Hexagonal AuCuIn from first principles

AuCuIn was derived from AgCuIn (P-6m2; itself made from Cu2In by substitution) by replacing Ag by Au.

Method
Structure relaxed by r2SCAN in the program VASP. Relaxed separately: PBEsol (VASP) and the machine-learned potential PET-OMat-S.

Computing times, on virtual CPUs of a shared Intel Xeon server
Method | k-points | One run
r2SCAN (VASP) | 8×8×3 | not given
r2SCAN (GPAW) | 8×8×3 | 9.2 min on 8 CPUs
PBEsol (VASP) | 8×8×3 | not given
r2SCAN+rVV10 (VASP) | 8×8×3 | not given
PET-OMat-S | n/a | under 1 s on 1 CPU
One run is the wall time to compute the 12-atom cell from scratch, at fixed geometry with those k-points, plus any analysis of its bands, orbitals and charges, which differs between methods.

A machine-learned potential finds that this structure, once disturbed, distorts and gains at least 72 meV per atom. The density of states is a broadened average over interpolated bands, and can be 20% or more from the value at the Fermi level itself.

Properties
Property | Method and value
Formation energy (eV/atom) | r2SCAN gives −0.020, PBEsol gives −0.014, PET-OMat-S gives −0.005
Volume per atom (Å³) | r2SCAN gives 17.34, PBEsol gives 16.85, PET-OMat-S gives 17.92
Density of states within 0.4 eV of E_F (states/eV per atom) | r2SCAN gives 0.25, PBEsol gives 0.25

It has no band gap in r2SCAN.

Stability
At 0 K, PET-OMat-S finds it unstable, with imaginary vibration at the zone centre (down to 39i cm⁻¹).

Structure
The crystal is hexagonal, P-6m2 (No. 187), with a = 4.621 Å, c = 11.255 Å. Its sites are Cu 2g (0, 0, 0.3867), 2i (2/3, 1/3, 0.2504); Au 2g (0, 0, 0.1523), 1c (1/3, 2/3, 0), 1d (1/3, 2/3, 1/2); In 1e (2/3, 1/3, 0), 2h (1/3, 2/3, 0.2551), 1f (2/3, 1/3, 1/2).